Relaxed structures: ZnGeN2

In ZnGeN2, one Ge atom in 8 was replaced by B, V or Sn. All runs used one cell of 32 atoms, in which the atoms and the lattice relaxed.

B substituting for Ge in ZnGeN2 (Pna21), 1 in 8, relaxed in r2SCAN:
32
Lattice="-5.3602 -0.0102 -5.1359 5.3635 0.0129 -5.1395 -0.0119 -6.3524 -5.1361" pbc="T T T"
N 0.51 -5.478 -13.409
Ge -0.4 -3.926 -12.918
N -3.003 -5.686 -10.977
N 2.319 -5.621 -10.988
N -0.378 -3.873 -11.041
Zn 0.41 -5.597 -10.278
Zn -2.292 -3.933 -10.281
Zn 3.182 -3.937 -10.285
Ge 0.403 -2.378 -10.289
N 0.355 -2.455 -8.45
N -2.302 -0.708 -8.418
N 3.175 -4.032 -8.268
N 0.503 -5.441 -8.233
N -2.152 -4.057 -8.247
Zn -3.187 -2.382 -7.769
Ge -3.089 -5.562 -7.703
Ge 2.275 -5.548 -7.691
Ge -0.396 -3.913 -7.625
Zn 2.189 -2.37 -7.625
Zn -0.42 -0.808 -7.63
N -0.263 -3.704 -5.775
N -3.206 -2.307 -5.737
N 4.804 -0.878 -5.73
N 1.954 -2.292 -5.622
N -0.408 -1.06 -5.623
Zn 0.43 -5.523 -5.155
B 0.405 -2.393 -5.129
Ge -2.195 -0.865 -5.132
Ge 3.021 -0.831 -5.139
N 0.351 -2.471 -3.51
N -2.322 -0.737 -3.278
Zn -0.412 -0.83 -2.628

B substituting for Ge in ZnGeN2 (Pna21), 1 in 8, relaxed in PBEsol:
32
Lattice="-5.3553 -0.0108 -5.1342 5.3594 0.0135 -5.1385 -0.0123 -6.3356 -5.1347" pbc="T T T"
N 0.503 -5.472 -13.413
Ge -0.4 -3.912 -12.917
N -3.006 -5.666 -10.968
N 2.313 -5.597 -10.98
N -0.385 -3.871 -11.034
Zn 0.409 -5.583 -10.275
Zn -2.289 -3.923 -10.277
Zn 3.183 -3.93 -10.28
Ge 0.407 -2.372 -10.286
N 0.362 -2.439 -8.442
N -2.292 -0.715 -8.41
N -2.155 -4.037 -8.254
N 3.166 -4.011 -8.273
N 0.495 -5.434 -8.24
Zn -3.188 -2.374 -7.763
Ge -3.089 -5.547 -7.702
Ge 2.27 -5.533 -7.689
Ge -0.398 -3.902 -7.619
Zn 2.187 -2.362 -7.619
Zn -0.42 -0.805 -7.623
N -0.264 -3.694 -5.764
N -3.196 -2.311 -5.744
N 4.806 -0.866 -5.736
N 1.948 -2.294 -5.625
N -0.395 -1.058 -5.626
Zn 0.429 -5.507 -5.152
B 0.407 -2.384 -5.129
Ge -2.186 -0.865 -5.132
Ge 3.019 -0.832 -5.139
N 0.356 -2.455 -3.514
N -2.313 -0.745 -3.271
Zn -0.411 -0.83 -2.623

V substituting for Ge in ZnGeN2 (Pna21), 1 in 8, spin-polarized, relaxed in r2SCAN:
32
Lattice="-5.4691 0.0019 -5.1906 5.4701 -0.0039 -5.1916 0.0039 -6.4165 -5.1923" pbc="T T T"
N 0.541 -5.521 -13.532
Ge -0.413 -4.018 -12.966
N -3.12 -5.701 -11.118
N 2.38 -5.711 -11.113
N -0.357 -3.931 -11.103
Zn 0.469 -5.638 -10.396
Zn -2.268 -4.016 -10.389
Zn 3.205 -4.001 -10.383
Ge 0.421 -2.408 -10.385
N 0.365 -2.506 -8.522
N -2.361 -0.702 -8.519
N 0.544 -5.525 -8.363
N -2.202 -4.108 -8.354
N 3.279 -4.108 -8.342
Ge -3.152 -5.609 -7.784
Ge 2.317 -5.612 -7.79
Ge -0.423 -4.027 -7.807
Zn -3.19 -2.403 -7.795
Zn 2.276 -2.414 -7.783
Zn -0.456 -0.804 -7.785
N -0.371 -3.909 -5.953
N -3.277 -2.31 -5.753
N 4.951 -0.894 -5.752
N 2.242 -2.317 -5.733
N -0.577 -0.904 -5.747
Zn 0.455 -5.599 -5.19
V 0.436 -2.395 -5.203
Ge -2.341 -0.796 -5.189
Ge 3.178 -0.801 -5.194
N 0.36 -2.503 -3.32
N -2.378 -0.705 -3.324
Zn -0.456 -0.8 -2.606

V substituting for Ge in ZnGeN2 (Pna21), 1 in 8, spin-polarized, relaxed in PBEsol:
32
Lattice="-5.4642 0.0014 -5.1876 5.4674 -0.003 -5.191 0.0042 -6.3991 -5.1903" pbc="T T T"
N 0.535 -5.516 -13.535
Ge -0.415 -4.007 -12.963
N -3.121 -5.678 -11.107
N 2.376 -5.683 -11.103
N -0.363 -3.929 -11.093
Zn 0.473 -5.624 -10.391
Zn -2.266 -4.004 -10.382
Zn 3.209 -3.988 -10.377
Ge 0.426 -2.402 -10.383
N 0.373 -2.49 -8.515
N -2.35 -0.709 -8.509
N 0.538 -5.519 -8.367
N -2.208 -4.087 -8.358
N 3.27 -4.087 -8.347
Ge -3.152 -5.594 -7.78
Ge 2.313 -5.597 -7.788
Ge -0.425 -4.014 -7.804
Zn -3.19 -2.394 -7.793
Zn 2.272 -2.406 -7.776
Zn -0.453 -0.804 -7.776
N -0.365 -3.897 -5.94
N -3.267 -2.314 -5.761
N 4.954 -0.883 -5.762
N 2.236 -2.317 -5.736
N -0.561 -0.902 -5.745
Zn 0.457 -5.584 -5.184
V 0.44 -2.389 -5.199
Ge -2.334 -0.796 -5.187
Ge 3.179 -0.798 -5.193
N 0.362 -2.49 -3.327
N -2.369 -0.713 -3.315
Zn -0.456 -0.799 -2.605

Sn substituting for Ge in ZnGeN2 (Pna21), 1 in 8, relaxed in r2SCAN:
32
Lattice="-5.4982 0.0037 -5.2245 5.4987 -0.0048 -5.2251 0.0053 -6.4615 -5.2256" pbc="T T T"
N 0.546 -5.542 -13.624
Ge -0.421 -4.056 -13.013
N 2.381 -5.776 -11.197
N -3.145 -5.724 -11.203
N -0.343 -3.949 -11.155
Zn 0.475 -5.646 -10.454
Zn -2.253 -4.054 -10.457
Zn 3.187 -4.061 -10.455
Ge 0.43 -2.421 -10.437
N 0.364 -2.532 -8.56
N -2.404 -0.713 -8.589
N 0.548 -5.569 -8.423
N 3.308 -4.158 -8.403
N -2.221 -4.141 -8.417
Ge -0.436 -4.076 -7.872
Zn 2.322 -2.432 -7.885
Zn -0.482 -0.79 -7.881
Ge 2.324 -5.654 -7.848
Ge -3.174 -5.649 -7.838
Zn -3.186 -2.428 -7.802
N -0.444 -4.062 -6.021
N 2.37 -2.334 -5.85
N -0.621 -0.781 -5.851
N -3.281 -2.314 -5.756
N 4.991 -0.903 -5.76
Zn 0.464 -5.665 -5.223
Sn 0.434 -2.413 -5.231
Ge -2.362 -0.765 -5.233
Ge 3.212 -0.805 -5.233
N -2.384 -0.69 -3.363
N 0.369 -2.513 -3.194
Zn -0.474 -0.787 -2.578

Sn substituting for Ge in ZnGeN2 (Pna21), 1 in 8, relaxed in PBEsol:
32
Lattice="-5.4956 0.0038 -5.223 5.4965 -0.005 -5.224 0.0056 -6.4453 -5.2243" pbc="T T T"
N 0.54 -5.538 -13.63
Ge -0.424 -4.047 -13.011
N 2.373 -5.753 -11.187
N -3.147 -5.701 -11.193
N -0.349 -3.948 -11.147
Zn -2.251 -4.044 -10.451
Zn 3.187 -4.05 -10.45
Zn 0.478 -5.632 -10.448
Ge 0.433 -2.415 -10.436
N 0.371 -2.516 -8.553
N -2.396 -0.72 -8.58
N 0.541 -5.564 -8.427
N -2.226 -4.122 -8.422
N 3.3 -4.139 -8.41
Ge -0.438 -4.064 -7.87
Zn 2.318 -2.425 -7.88
Zn -0.482 -0.79 -7.876
Ge -3.175 -5.635 -7.836
Ge 2.321 -5.64 -7.846
Zn -3.185 -2.422 -7.799
N -0.449 -4.059 -6.013
N 2.374 -2.337 -5.856
N -0.613 -0.771 -5.857
N -3.273 -2.316 -5.764
N 4.994 -0.893 -5.768
Zn 0.466 -5.649 -5.22
Sn 0.437 -2.407 -5.228
Ge -2.356 -0.764 -5.231
Ge 3.213 -0.802 -5.231
N -2.376 -0.697 -3.355
N 0.375 -2.499 -3.188
Zn -0.476 -0.786 -2.576
